Relaxed structures: FeCo2Pd

In FeCo2Pd, every Fe atom was replaced by Mn, Ni or Pt. Each began in the structure of FeCo2Pd, and the atoms and the lattice relaxed within its symmetry.

FeCo2Pd (P3m1), spin-polarized, relaxed in LDA (GPAW):
{"group": "P3m1", "cell": {"a": 2.55, "c": 8.179}, "sites": [["Co", "1a", 0, 0, 0.0152], ["Co", "1b", "1/3", "2/3", 0.2454], ["Fe", "1a", 0, 0, 0.4886], ["Pd", "1c", "2/3", "1/3", 0.7509]]}

FeCo2Pd (P3m1), spin-polarized, relaxed in r2SCAN (our DFT code):
{"group": "P3m1", "cell": {"a": 2.611, "c": 8.353}, "sites": [["Co", "1a", 0, 0, 0.0157], ["Co", "1b", "1/3", "2/3", 0.2423], ["Fe", "1a", 0, 0, 0.4907], ["Pd", "1c", "2/3", "1/3", 0.7513]]}

MnCo2Pd (P3m1), spin-polarized, relaxed in r2SCAN (our DFT code) (doubtful):
{"group": "P3m1", "cell": {"a": 2.706, "c": 8.175}, "sites": [["Co", "1a", 0, 0, 0.0189], ["Co", "1b", "1/3", "2/3", 0.2397], ["Mn", "1a", 0, 0, 0.4873], ["Pd", "1c", "2/3", "1/3", 0.7541]]}

NiCo2Pd (P3m1), spin-polarized, relaxed in r2SCAN (our DFT code) (doubtful):
{"group": "P3m1", "cell": {"a": 2.578, "c": 8.278}, "sites": [["Co", "1a", 0, 0, 0.0172], ["Co", "1b", "1/3", "2/3", 0.2478], ["Ni", "1a", 0, 0, 0.4845], ["Pd", "1c", "2/3", "1/3", 0.7505]]}

PtCo2Pd (P3m1), held on the lattice of FeCo2Pd, spin-polarized, relaxed in PBEsol (VASP) (doubtful):
{"group": "P3m1", "cell": {"a": 2.576, "c": 8.265}, "sites": [["Co", "1a", 0, 0, 0.0158], ["Co", "1b", "1/3", "2/3", 0.234], ["Pd", "1c", "2/3", "1/3", 0.7662], ["Pt", "1a", 0, 0, 0.484]]}
